Relaxed structures: Al2CO

Films of Al2CO with (11-20) faces were cut to different thicknesses. Each has the bulk's composition, and bare surfaces. The in-plane lattice was held at the bulk's, and all atoms relaxed.

The (11-20) surface of Al2CO (P-6m2), 3.5 Å film, relaxed in PBEsol (Quantum ESPRESSO):
8
Lattice="4.0706 0 0 0 5.982 0 0 0 14.7268" pbc="T T F"
C 2.29 4.874 6.18
Al 0.254 4.823 6.326
O 0.254 3.077 6.993
Al 2.29 3.178 7.111
Al 2.29 0.187 7.616
O 0.254 0.087 7.733
Al 0.254 1.832 8.4
C 2.29 1.883 8.547

The (11-20) surface of Al2CO (P-6m2), 5.2 Å film, relaxed in PBEsol (Quantum ESPRESSO):
12
Lattice="4.0706 0 0 0 5.982 0 0 0 16.4536" pbc="T T F"
C 2.29 5.027 6.389
Al 0.254 4.949 6.459
O 0.254 3.034 6.673
Al 2.29 3.137 6.749
Al 0.254 1.916 8.227
C 2.29 1.881 8.227
O 0.254 5.879 8.227
Al 2.29 5.886 8.227
Al 2.29 3.137 9.705
O 0.254 3.034 9.781
Al 0.254 4.949 9.995
C 2.29 5.027 10.065

The (11-20) surface of Al2CO (P-6m2), 6.9 Å film, relaxed in PBEsol (Quantum ESPRESSO):
16
Lattice="4.0706 0 0 0 5.982 0 0 0 18.1805" pbc="T T F"
C 2.29 5.015 6.304
Al 0.254 4.952 6.38
O 0.254 3.125 6.914
Al 2.29 3.199 6.96
O 0.254 5.912 8.13
Al 2.29 5.917 8.088
Al 0.254 1.906 8.344
C 2.29 1.877 8.37
Al 0.254 4.897 9.837
C 2.29 4.868 9.81
O 0.254 2.921 10.05
Al 2.29 2.926 10.093
Al 2.29 0.208 11.22
O 0.254 0.134 11.267
Al 0.254 1.961 11.8
C 2.29 2.024 11.877

The (11-20) surface of Al2CO (P-6m2), 8.6 Å film, relaxed in PBEsol (Quantum ESPRESSO):
20
Lattice="4.0706 0 0 0 5.982 0 0 0 19.9073" pbc="T T F"
Al 0.254 4.998 6.437
C 2.29 5.07 6.373
O 0.254 3.128 6.781
Al 2.29 3.204 6.843
Al 0.254 1.923 8.232
O 0.254 5.913 8.241
Al 2.29 5.915 8.199
C 2.29 1.901 8.254
O 0.254 2.901 9.954
Al 2.29 2.925 9.954
Al 0.254 4.918 9.954
C 2.29 4.911 9.954
Al 0.254 1.923 11.676
C 2.29 1.901 11.654
O 0.254 5.913 11.666
Al 2.29 5.915 11.708
O 0.254 3.128 13.126
Al 2.29 3.204 13.064
Al 0.254 4.998 13.471
C 2.29 5.07 13.534
